Relaxed structures: SnGe5Se3Te3

In SnGe5Se3Te3, one Se atom in 9 (next to 6 Ge) was replaced by As, Sb or Bi. All runs used one cell of 36 atoms, in which the atoms and the lattice relaxed.

SnGe5Se3Te3 (Cm), relaxed in r2SCAN (our DFT code):
{"group": "Cm", "cell": {"a": 14.925, "b": 4.109, "c": 12.151, "beta": 119.63}, "sites": [["Ge", "2a", 0.0088, 0, 0.2468], ["Ge", "2a", 0.1677, 0.5, 0.5752], ["Ge", "2a", 0.1876, 0.5, 0.0791], ["Ge", "2a", 0.3444, 0, 0.9157], ["Ge", "2a", 0.35, 0, 0.402], ["Se", "2a", 0.164, 0.5, 0.8528], ["Se", "2a", 0.319, 0, 0.1725], ["Se", "2a", 0.4806, 0.5, 0.4921], ["Sn", "2a", 0.016, 0, 0.7449], ["Te", "2a", 0.1548, 0.5, 0.3406], ["Te", "2a", 0.3148, 0, 0.671], ["Te", "2a", 0.4922, 0.5, 0.0075]]}

SnGe5Se3Te3 (Cm), relaxed in PBEsol (our DFT code):
{"group": "Cm", "cell": {"a": 13.956, "b": 4.09, "c": 11.897, "beta": 117.58}, "sites": [["Ge", "2a", 0.0007, 0, 0.2459], ["Ge", "2a", 0.1583, 0.5, 0.5712], ["Ge", "2a", 0.1832, 0.5, 0.0773], ["Ge", "2a", 0.3382, 0, 0.9149], ["Ge", "2a", 0.3441, 0, 0.4007], ["Se", "2a", 0.173, 0.5, 0.8541], ["Se", "2a", 0.3271, 0, 0.1748], ["Se", "2a", 0.4869, 0.5, 0.4948], ["Sn", "2a", 0.0121, 0, 0.7423], ["Te", "2a", 0.1594, 0.5, 0.3408], ["Te", "2a", 0.3177, 0, 0.6712], ["Te", "2a", 0.4992, 0.5, 0.012]]}

SnGe5Se3Te3 (Cm), relaxed in SG4 (VASP):
{"group": "Cm", "cell": {"a": 13.739, "b": 4.072, "c": 11.777, "beta": 117.04}, "sites": [["Ge", "2a", 0.1558, 0.5, 0.5716], ["Ge", "2a", 0.1824, 0.5, 0.0778], ["Ge", "2a", 0.3375, 0, 0.9153], ["Ge", "2a", 0.342, 0, 0.4009], ["Ge", "2a", 0.4984, 0.5, 0.2465], ["Se", "2a", 0.1756, 0.5, 0.8539], ["Se", "2a", 0.3291, 0, 0.1747], ["Se", "2a", 0.4876, 0.5, 0.4938], ["Sn", "2a", 0.0116, 0, 0.7424], ["Te", "2a", 0.0016, 0, 0.0126], ["Te", "2a", 0.1603, 0.5, 0.3404], ["Te", "2a", 0.3182, 0, 0.6699]]}

SnGe5Se3Te3 (Cm), relaxed in HSE06 (our DFT code):
{"group": "Cm", "cell": {"a": 14.593, "b": 4.106, "c": 11.923, "beta": 117.89}, "sites": [["Ge", "2a", 0.0066, 0, 0.251], ["Ge", "2a", 0.1672, 0.5, 0.578], ["Ge", "2a", 0.1872, 0.5, 0.0807], ["Ge", "2a", 0.3427, 0, 0.9168], ["Ge", "2a", 0.3497, 0, 0.404], ["Se", "2a", 0.1663, 0.5, 0.8502], ["Se", "2a", 0.3199, 0, 0.17], ["Se", "2a", 0.4816, 0.5, 0.489], ["Sn", "2a", 0.017, 0, 0.7486], ["Te", "2a", 0.1545, 0.5, 0.3384], ["Te", "2a", 0.3152, 0, 0.6676], ["Te", "2a", 0.4921, 0.5, 0.0056]]}

As substituting for Se (next to 6 Ge) in SnGe5Se3Te3 (Cm), 1 in 9, relaxed in r2SCAN (our DFT code):
36
Lattice="-7.3348 -6.0857 0.1372 -7.3348 6.0857 0.1372 5.5414 0 -10.7488" pbc="T T T"
Te 5.406 0 -10.658
Te -1.963 -2.017 -10.514
Te -1.963 2.017 -10.514
Ge 0.511 0 -9.809
Ge -6.738 -1.933 -9.64
Ge -6.738 1.933 -9.64
Se 1.949 -2.045 -8.839
Se 1.949 2.045 -8.839
As -5.264 0 -8.724
Ge -3.105 -1.975 -7.987
Ge -3.105 1.975 -7.987
Ge -10.37 0 -7.822
Te -1.402 -4.051 -7.004
Te -1.416 0 -6.999
Te -1.402 4.051 -7.004
Ge -6.256 0 -6.345
Ge -6.239 -4.039 -6.247
Ge -6.239 4.039 -6.247
Se 2.532 0 -5.449
Se -4.82 -2.033 -5.309
Se -4.82 2.033 -5.309
Ge -2.529 0 -4.474
Ge -9.856 -2.01 -4.34
Ge -9.856 2.01 -4.34
Te -0.883 -2.03 -3.484
Te -0.883 2.03 -3.484
Te -8.226 0 -3.323
Sn -5.709 -2.031 -2.618
Sn -5.709 2.031 -2.618
Sn -13.016 0 -2.473
Se -4.095 -4.058 -1.519
Se -4.112 0 -1.495
Se -4.095 4.058 -1.519
Ge -9.161 -4.052 -0.715
Ge -9.216 0 -0.658
Ge -9.161 4.052 -0.715

As substituting for Se (next to 6 Ge) in SnGe5Se3Te3 (Cm), 1 in 9, relaxed in PBEsol (our DFT code):
36
Lattice="-6.9716 -6.0399 0.0693 -6.9716 6.0399 0.0693 5.1694 0 -10.6471" pbc="T T T"
Te -1.884 -2.011 -10.46
Te 5.084 0 -10.531
Te -1.884 2.011 -10.46
Ge 0.345 0 -9.772
Ge -6.546 -1.93 -9.667
Ge -6.546 1.93 -9.667
Se 1.842 -2.031 -8.773
Se 1.842 2.031 -8.773
As -5.054 0 -8.72
Ge -3.105 -1.951 -7.978
Ge -3.105 1.951 -7.978
Ge -10.028 0 -7.872
Te -1.355 -4.022 -6.988
Te -1.342 0 -6.984
Te -1.355 4.022 -6.988
Ge -6.081 0 -6.356
Ge -6.059 -4.006 -6.273
Ge -6.059 4.006 -6.273
Se 2.398 0 -5.398
Se -4.568 -2.013 -5.327
Se -4.568 2.013 -5.327
Ge -2.523 -4.039 -4.485
Ge -2.536 0 -4.498
Ge -2.523 4.039 -4.485
Te -0.835 -2.01 -3.486
Te -0.835 2.01 -3.486
Te -7.808 0 -3.395
Sn -5.465 -2.012 -2.674
Sn -5.465 2.012 -2.674
Sn -12.418 0 -2.587
Se -10.785 -2.016 -1.468
Se -3.816 0 -1.525
Se -10.785 2.016 -1.468
Ge -8.778 -4.016 -0.794
Ge -8.778 4.016 -0.794
Ge -8.793 0 -0.737

As substituting for Se (next to 6 Ge) in SnGe5Se3Te3 (Cm), 1 in 9, relaxed in SG4 (VASP):
36
Lattice="-6.8655 -6.0074 0.032 -6.8655 6.0074 0.032 5.0358 0 -10.5798" pbc="T T T"
Te 4.975 0 -10.463
Te -1.878 -2.004 -10.427
Te -1.878 2.004 -10.427
Ge -6.514 -1.923 -9.66
Ge 0.274 0 -9.728
Ge -6.514 1.923 -9.66
Se 1.792 -2.021 -8.733
As -5.008 0 -8.718
Se 1.792 2.021 -8.733
Ge -3.131 -1.94 -7.954
Ge 3.778 0 -7.95
Ge -3.131 1.94 -7.954
Te -1.361 -4.001 -6.977
Te -1.342 0 -6.973
Te -1.361 4.001 -6.977
Ge -6.048 0 -6.356
Ge -6.031 -3.983 -6.277
Ge -6.031 3.983 -6.277
Se 2.341 0 -5.383
Se -4.511 -2.001 -5.35
Se -4.511 2.001 -5.35
Ge -2.544 -4.015 -4.474
Ge -2.553 0 -4.489
Ge -2.544 4.015 -4.474
Te -0.826 -1.999 -3.493
Te -0.826 1.999 -3.493
Te -7.694 0 -3.439
Sn -5.396 -1.998 -2.692
Sn -5.396 1.998 -2.692
Sn -12.244 0 -2.64
Se -10.594 -2.007 -1.517
Se -3.728 0 -1.539
Se -10.594 2.007 -1.517
Ge -8.661 -3.992 -0.833
Ge -8.667 0 -0.771
Ge -8.661 3.992 -0.833

As substituting for Se (next to 6 Ge) in SnGe5Se3Te3 (Cm), 1 in 9, relaxed in HSE06 (our DFT code):
36
Lattice="-7.3135 -6.0918 0.0953 -7.3135 6.0918 0.0953 5.4675 0 -10.5532" pbc="T T T"
Te 5.326 0 -10.491
Te -2.013 -2.02 -10.388
Te -2.013 2.02 -10.388
Ge 0.45 0 -9.629
Ge -6.799 -1.935 -9.505
Ge -6.799 1.935 -9.505
Se 1.914 -2.037 -8.717
Se 1.914 2.037 -8.717
As -5.289 0 -8.646
Ge -3.173 -1.979 -7.841
Ge -3.173 1.979 -7.841
Ge -10.422 0 -7.713
Te -1.434 -4.052 -6.926
Te -1.452 0 -6.919
Te -1.434 4.052 -6.926
Ge -6.263 0 -6.25
Ge -6.258 -4.044 -6.162
Ge -6.258 4.044 -6.162
Se 2.537 0 -5.385
Se -4.789 -2.035 -5.285
Se -4.789 2.035 -5.285
Ge -2.565 0 -4.386
Ge -9.871 -2.011 -4.3
Ge -9.871 2.011 -4.3
Te -0.888 -2.034 -3.469
Te -0.888 2.034 -3.469
Te -8.204 0 -3.353
Sn -5.709 -2.031 -2.575
Sn -5.709 2.031 -2.575
Sn -13.005 0 -2.474
Se -4.067 -4.063 -1.542
Se -4.074 0 -1.527
Se -4.067 4.063 -1.542
Ge -9.164 -4.053 -0.743
Ge -9.211 0 -0.68
Ge -9.164 4.053 -0.743

Sb substituting for Se (next to 6 Ge) in SnGe5Se3Te3 (Cm), 1 in 9, relaxed in r2SCAN (our DFT code):
36
Lattice="-7.3785 -6.1072 0.1373 -7.3785 6.1072 0.1373 5.5735 0 -10.7771" pbc="T T T"
Te 5.42 0 -10.691
Te -2.006 -2.019 -10.55
Te -2.006 2.019 -10.55
Ge 0.512 0 -9.831
Ge -6.836 -2.071 -9.724
Ge -6.836 2.071 -9.724
Se 1.946 -2.022 -8.874
Se 1.946 2.022 -8.874
Sb -5.277 0 -8.745
Ge -3.076 -1.99 -8.004
Ge -3.076 1.99 -8.004
Ge -10.389 0 -7.837
Te -1.368 -4.085 -7.017
Te -1.402 0 -7.022
Te -1.368 4.085 -7.017
Ge -6.267 -4.059 -6.257
Ge -6.267 4.059 -6.257
Ge -6.334 0 -6.2
Se 2.538 0 -5.463
Se -4.847 -2.051 -5.295
Se -4.847 2.051 -5.295
Ge -2.528 0 -4.491
Ge -9.891 -2.013 -4.359
Ge -9.891 2.013 -4.359
Te -0.889 -2.036 -3.494
Te -0.889 2.036 -3.494
Te -8.279 0 -3.338
Sn -5.742 -2.033 -2.631
Sn -5.742 2.033 -2.631
Sn -13.101 0 -2.488
Se -4.14 -4.052 -1.546
Se -4.14 0 -1.499
Se -4.14 4.052 -1.546
Ge -9.229 -4.077 -0.722
Ge -9.274 0 -0.663
Ge -9.229 4.077 -0.722

Sb substituting for Se (next to 6 Ge) in SnGe5Se3Te3 (Cm), 1 in 9, relaxed in PBEsol (our DFT code):
36
Lattice="-7 -6.0655 0.0682 -7 6.0655 0.0682 5.1886 0 -10.6717" pbc="T T T"
Te 5.092 0 -10.562
Te -1.931 -2.006 -10.503
Te -1.931 2.006 -10.503
Ge 0.351 0 -9.785
Ge -6.642 -2.061 -9.744
Ge -6.642 2.061 -9.744
Se 1.844 -2.017 -8.805
Se 1.844 2.017 -8.805
Sb -5.087 0 -8.739
Ge -3.06 -1.989 -7.979
Ge -3.06 1.989 -7.979
Ge -10.046 0 -7.889
Te -1.323 -4.065 -6.993
Te -1.326 0 -7.001
Te -1.323 4.065 -6.993
Ge -6.067 -4.028 -6.289
Ge -6.067 4.028 -6.289
Ge -6.14 0 -6.209
Se 2.407 0 -5.417
Se -4.572 -2.029 -5.326
Se -4.572 2.029 -5.326
Ge -2.523 -4.054 -4.495
Ge -2.532 0 -4.511
Ge -2.523 4.054 -4.495
Te -0.839 -2.018 -3.496
Te -0.839 2.018 -3.496
Te -7.847 0 -3.417
Sn -5.485 -2.019 -2.683
Sn -5.485 2.019 -2.683
Sn -12.476 0 -2.602
Se -10.847 -2.038 -1.493
Se -3.838 0 -1.527
Se -10.847 2.038 -1.493
Ge -8.826 -4.048 -0.803
Ge -8.84 0 -0.767
Ge -8.826 4.048 -0.803

Sb substituting for Se (next to 6 Ge) in SnGe5Se3Te3 (Cm), 1 in 9, relaxed in SG4 (VASP):
36
Lattice="-6.8966 -6.0309 0.0357 -6.8966 6.0309 0.0357 5.0643 0 -10.605" pbc="T T T"
Te -1.921 -1.993 -10.466
Te 4.998 0 -10.49
Te -1.921 1.993 -10.466
Ge -6.609 -2.053 -9.732
Ge 0.286 0 -9.74
Ge -6.609 2.053 -9.732
Se 1.804 -2.006 -8.762
Se 1.804 2.006 -8.762
Sb -5.043 0 -8.729
Ge -3.077 -1.986 -7.948
Ge -9.975 0 -7.901
Ge -3.077 1.986 -7.948
Te -1.322 -4.046 -6.977
Te -1.321 0 -6.983
Te -1.322 4.046 -6.977
Ge -6.037 -4.007 -6.289
Ge -6.037 4.007 -6.289
Ge -6.103 0 -6.203
Se 2.356 0 -5.398
Se -4.511 -2.014 -5.345
Se -4.511 2.014 -5.345
Ge -2.541 -4.026 -4.482
Ge -2.549 0 -4.497
Ge -2.541 4.026 -4.482
Te -0.827 -2.006 -3.497
Te -7.734 0 -3.453
Te -0.827 2.006 -3.497
Sn -5.419 -2.006 -2.699
Sn -12.304 0 -2.651
Sn -5.419 2.006 -2.699
Se -10.661 -2.028 -1.532
Se -3.753 0 -1.537
Se -10.661 2.028 -1.532
Ge -8.71 -4.027 -0.834
Ge -8.72 0 -0.803
Ge -8.71 4.027 -0.834

Sb substituting for Se (next to 6 Ge) in SnGe5Se3Te3 (Cm), 1 in 9, relaxed in HSE06 (our DFT code):
36
Lattice="-7.3885 -6.1228 0.1092 -7.3885 6.1228 0.1092 5.544 0 -10.5617" pbc="T T T"
Te 5.387 0 -10.503
Te -2.045 -2.021 -10.395
Te -2.045 2.021 -10.395
Ge 0.48 0 -9.628
Ge -6.912 -2.083 -9.547
Ge -6.912 2.083 -9.547
Se 1.935 -2.017 -8.727
Se 1.935 2.017 -8.727
Sb -5.318 0 -8.647
Ge -3.141 -1.999 -7.825
Ge -3.141 1.999 -7.825
Ge -10.471 0 -7.685
Te -1.4 -4.091 -6.916
Te -1.442 0 -6.918
Te -1.4 4.091 -6.916
Ge -6.302 -4.078 -6.145
Ge -6.325 0 -6.078
Ge -6.302 4.078 -6.145
Se 2.557 0 -5.389
Se -4.826 -2.053 -5.248
Se -4.826 2.053 -5.248
Ge -2.565 0 -4.375
Ge -9.942 -2.027 -4.29
Ge -9.942 2.027 -4.29
Te -0.894 -2.045 -3.464
Te -0.894 2.045 -3.464
Te -8.279 0 -3.352
Sn -5.753 -2.034 -2.566
Sn -5.753 2.034 -2.566
Sn -13.143 0 -2.445
Se -4.132 -4.061 -1.546
Se -4.115 0 -1.524
Se -4.132 4.061 -1.546
Ge -9.263 -4.088 -0.728
Ge -9.291 0 -0.681
Ge -9.263 4.088 -0.728

Bi substituting for Se (next to 6 Ge) in SnGe5Se3Te3 (Cm), 1 in 9, relaxed in r2SCAN (our DFT code):
36
Lattice="-7.4846 -6.1675 0.1815 -7.4846 6.1675 0.1815 5.72 0 -10.7147" pbc="T T T"
Te 5.528 0 -10.637
Te -1.95 -2.056 -10.462
Te -1.95 2.056 -10.462
Ge 0.59 0 -9.761
Ge -6.89 -2.176 -9.619
Ge -6.89 2.176 -9.619
Se 2.007 -2.012 -8.81
Se 2.007 2.012 -8.81
Bi -5.304 0 -8.651
Ge -3.002 -2.025 -7.898
Ge -3.002 2.025 -7.898
Ge -10.497 0 -7.699
Te -1.363 -4.136 -6.927
Te -1.352 0 -6.944
Te -1.363 4.136 -6.927
Ge -6.327 -4.126 -6.158
Ge -6.327 4.126 -6.158
Ge -6.349 0 -6.023
Se 2.576 0 -5.435
Se -4.89 -2.079 -5.213
Se -4.89 2.079 -5.213
Ge -2.533 0 -4.429
Ge -10.018 -2.06 -4.244
Ge -10.018 2.06 -4.244
Te -0.893 -2.05 -3.462
Te -0.893 2.05 -3.462
Te -8.387 0 -3.287
Sn -5.796 -2.04 -2.562
Sn -5.796 2.04 -2.562
Sn -13.289 0 -2.37
Se -4.224 -4.071 -1.515
Se -4.171 0 -1.469
Se -4.224 4.071 -1.515
Ge -9.358 -4.133 -0.666
Ge -9.358 4.133 -0.666
Ge -9.312 0 -0.624

Bi substituting for Se (next to 6 Ge) in SnGe5Se3Te3 (Cm), 1 in 9, relaxed in PBEsol (our DFT code):
36
Lattice="-7.018 -6.0757 0.071 -7.018 6.0757 0.071 5.2057 0 -10.6949" pbc="T T T"
Te 5.099 0 -10.586
Te -1.938 -2.012 -10.53
Te -1.938 2.012 -10.53
Ge -6.683 -2.119 -9.786
Ge 0.362 0 -9.802
Ge -6.683 2.119 -9.786
Se 1.848 -2.003 -8.831
Bi -5.106 0 -8.752
Se 1.848 2.003 -8.831
Ge -3.021 -2.02 -7.985
Ge -3.021 2.02 -7.985
Ge -10.07 0 -7.904
Te -1.316 -4.083 -6.993
Te -1.31 0 -7.013
Te -1.316 4.083 -6.993
Ge -6.076 -4.044 -6.304
Ge -6.076 4.044 -6.304
Ge -6.156 0 -6.157
Se 2.41 0 -5.428
Se -4.583 -2.031 -5.32
Se -4.583 2.031 -5.32
Ge -2.531 -4.054 -4.498
Ge -2.529 0 -4.52
Ge -2.531 4.054 -4.498
Te -0.842 -2.022 -3.5
Te -0.842 2.022 -3.5
Te -7.871 0 -3.432
Sn -5.497 -2.024 -2.684
Sn -5.497 2.024 -2.684
Sn -12.512 0 -2.604
Se -3.865 -4.028 -1.572
Se -3.865 4.028 -1.572
Se -3.849 0 -1.53
Ge -8.855 -4.064 -0.804
Ge -8.846 0 -0.794
Ge -8.855 4.064 -0.804

Bi substituting for Se (next to 6 Ge) in SnGe5Se3Te3 (Cm), 1 in 9, relaxed in SG4 (VASP):
36
Lattice="-6.9153 -6.0442 0.0396 -6.9153 6.0442 0.0396 5.0837 0 -10.6309" pbc="T T T"
Te -1.932 -1.998 -10.495
Te 5.007 0 -10.521
Te -1.932 1.998 -10.495
Ge -6.65 -2.113 -9.773
Ge 0.3 0 -9.76
Ge -6.65 2.113 -9.773
Se 1.809 -1.993 -8.791
Se 1.809 1.993 -8.791
Bi -5.064 0 -8.738
Ge -3.034 -2.019 -7.953
Ge -3.034 2.019 -7.953
Ge -9.998 0 -7.916
Te -1.313 -4.067 -6.978
Te -1.305 0 -6.995
Te -1.313 4.067 -6.978
Ge -6.04 -4.028 -6.304
Ge -6.04 4.028 -6.304
Ge -6.117 0 -6.148
Se 2.365 0 -5.413
Se -4.521 -2.019 -5.337
Se -4.521 2.019 -5.337
Ge -2.549 -4.027 -4.487
Ge -2.546 0 -4.507
Ge -2.549 4.027 -4.487
Te -0.83 -2.01 -3.504
Te -7.761 0 -3.466
Te -0.83 2.01 -3.504
Sn -5.433 -2.015 -2.699
Sn -5.433 2.015 -2.699
Sn -12.34 0 -2.647
Se -10.698 -2.039 -1.537
Se -3.769 0 -1.543
Se -10.698 2.039 -1.537
Ge -8.739 -4.046 -0.836
Ge -8.732 0 -0.832
Ge -8.739 4.046 -0.836

Bi substituting for Se (next to 6 Ge) in SnGe5Se3Te3 (Cm), 1 in 9, relaxed in HSE06 (our DFT code):
36
Lattice="-7.4542 -6.1341 0.1117 -7.4542 6.1341 0.1117 5.6005 0 -10.5586" pbc="T T T"
Te 5.42 0 -10.5
Te -2.051 -2.029 -10.401
Te -2.051 2.029 -10.401
Ge -7 -2.139 -9.558
Ge 0.498 0 -9.626
Ge -7 2.139 -9.558
Se 1.941 -2.006 -8.728
Bi -5.372 0 -8.654
Se 1.941 2.006 -8.728
Ge -3.114 -2.019 -7.812
Ge -3.114 2.019 -7.812
Ge -10.564 0 -7.675
Te -1.416 -4.104 -6.904
Te -1.429 0 -6.915
Te -1.416 4.104 -6.904
Ge -6.353 -4.091 -6.138
Ge -6.353 4.091 -6.138
Ge -6.362 0 -6.008
Se 2.563 0 -5.386
Se -4.864 -2.055 -5.239
Se -4.864 2.055 -5.239
Ge -2.57 0 -4.371
Ge -10.027 -2.036 -4.277
Ge -10.027 2.036 -4.277
Te -0.906 -2.051 -3.461
Te -0.906 2.051 -3.461
Te -8.349 0 -3.365
Sn -5.789 -2.034 -2.565
Sn -5.789 2.034 -2.565
Sn -13.269 0 -2.427
Se -4.193 -4.056 -1.545
Se -4.145 0 -1.53
Se -4.193 4.056 -1.545
Ge -9.346 -4.094 -0.724
Ge -9.324 0 -0.709
Ge -9.346 4.094 -0.724
